Relaxed structures: CdZnTe2

Biaxial strain was applied to CdZnTe2 in the (0001) plane. Positive strain is tensile. Indices refer to the conventional cell of the ordered crystal (R3m). On the cubic axes of the simpler crystal in which Zn and Cd aren't told apart, (0001) is of the type {111}. The atoms and the rest of the lattice relaxed, so that the only stress is the imposed one.

CdZnTe2 (R3m), -1.5% biaxial strain in the (0001) plane, relaxed in PBEsol (GPAW):
{"group": "R3m", "cell": {"a": 4.354, "c": 22.04}, "sites": [["Cd", "3a", 0, 0, 0.5026], ["Te", "3a", 0, 0, 0.1186], ["Te", "3a", 0, 0, 0.6288], ["Zn", "3a", 0, 0, 0.9999]]}

CdZnTe2 (R3m), -4.5% biaxial strain in the (0001) plane, relaxed in PBEsol (GPAW):
{"group": "R3m", "cell": {"a": 4.222, "c": 22.532}, "sites": [["Cd", "3a", 0, 0, 0.5047], ["Te", "3a", 0, 0, 0.1167], ["Te", "3a", 0, 0, 0.6273], ["Zn", "3a", 0, 0, 0.0012]]}

CdZnTe2 (R3m), -4.5% biaxial strain in the (0001) plane, other dimensions held, relaxed in PBEsol (GPAW):
{"group": "R3m", "cell": {"a": 4.222, "c": 21.802}, "sites": [["Cd", "3a", 0, 0, 0.504], ["Te", "3a", 0, 0, 0.1175], ["Te", "3a", 0, 0, 0.6284], ["Zn", "3a", 0, 0, 0.0001]]}
